Monoclinic Ca4N4SeS from first principles

This crystal was modelled from Ca2N2S (C2/c) by replacing 50% of the S by Se in an ordered pattern.

How was it computed?
The geometry is from r2SCAN (our DFT code, 500 eV cutoff) under symmetry constraints. Values from PBEsol (our DFT code), the machine-learned potential PET-MAD-S 1.6 and the hybrid HSE06 (our DFT code) follow a separate relaxation.

Computing times, on virtual CPUs of a shared AMD EPYC server
Method | k-points | One run
r2SCAN (our DFT code) | 9×9×5 | 3 min on 1 CPU
PBEsol (our DFT code) | 9×9×5 | 1.7 min on 1 CPU
OFR2 (VASP) | 9×9×5 | not given
r2SCAN+SOC (our DFT code) | 9×9×5 | 3.5 min on 2 CPUs
HSE06 (our DFT code) | 9×9×5 | 2.5 min on 8 CPUs
HISS (our DFT code) | 9×9×5 | 2.6 min on 8 CPUs
PET-MAD-S 1.6 | n/a | under 1 s on 1 CPU
One run is the wall time to compute the 10-atom cell from scratch, at fixed geometry with those k-points, plus any analysis of its bands, orbitals and charges, which differs between methods.

The formation energy's elemental references include the S8 molecule. The density of states is a broadened average over interpolated bands, and can be 20% or more from the value at the Fermi level itself.

Where are the atoms?
The crystal is monoclinic, C2 (No. 5), with a = 13.825 Å, b = 3.990 Å, c = 6.808 Å, β = 106.0°. Its sites are N 4c (0.2262, 0.150, 0.290), 4c (0.2768, 0.330, 0.209); Se 2a (0, 0.744, 0); S 2b (0, 0.267, 1/2); Ca 4c (0.3697, 0.746, 0.097), 4c (0.3737, 0.268, 0.586).

What is known of its stability?
At 0 K, r2SCAN finds no imaginary vibration at the zone centre.

What does the calculation predict?
Property | r2SCAN | PBEsol | PET-MAD-S 1.6 | HSE06
Formation energy (eV/atom) | −1.246 | −1.155 | −1.273 | −1.057
Volume per atom (Å³) | 18.05 | 17.41 | 18.18 | 18.84
Bulk modulus (GPa) | n/a | 54 | 54 | n/a
Density of states within 0.4 eV of E_F (states/eV per atom) | 0.53 | 0.54 | n/a | n/a
Shear modulus (GPa) | n/a | 26 | 31 | n/a
Debye temperature from elasticity (K) | n/a | 370 | 403 | n/a

It has no band gap in r2SCAN, and the states at the Fermi level are mainly N p.